Relaxed structures: AgBSi

Hydrostatic pressure was applied to AgBSi. The atoms and the lattice relaxed at each pressure.

AgBSi (P63/mmc), at 2.5 GPa, relaxed in PBEsol (Quantum ESPRESSO):
{"group": "P6_3/mmc", "cell": {"a": 3.415, "c": 7.99}, "sites": [["Ag", "2a", 0, 0, 0], ["B", "2c", "1/3", "2/3", 0.25], ["Si", "2d", "1/3", "2/3", 0.75]]}

AgBSi (P63/mmc), at 5 GPa, relaxed in PBEsol (Quantum ESPRESSO):
{"group": "P6_3/mmc", "cell": {"a": 3.402, "c": 7.895}, "sites": [["Ag", "2a", 0, 0, 0], ["B", "2c", "1/3", "2/3", 0.25], ["Si", "2d", "1/3", "2/3", 0.75]]}

AgBSi (P63/mmc), at 7.5 GPa, relaxed in PBEsol (Quantum ESPRESSO):
{"group": "P6_3/mmc", "cell": {"a": 3.389, "c": 7.81}, "sites": [["Ag", "2a", 0, 0, 0], ["B", "2c", "1/3", "2/3", 0.25], ["Si", "2d", "1/3", "2/3", 0.75]]}

AgBSi (P63/mmc), at 10 GPa, relaxed in PBEsol (Quantum ESPRESSO):
{"group": "P6_3/mmc", "cell": {"a": 3.378, "c": 7.733}, "sites": [["Ag", "2a", 0, 0, 0], ["B", "2c", "1/3", "2/3", 0.25], ["Si", "2d", "1/3", "2/3", 0.75]]}
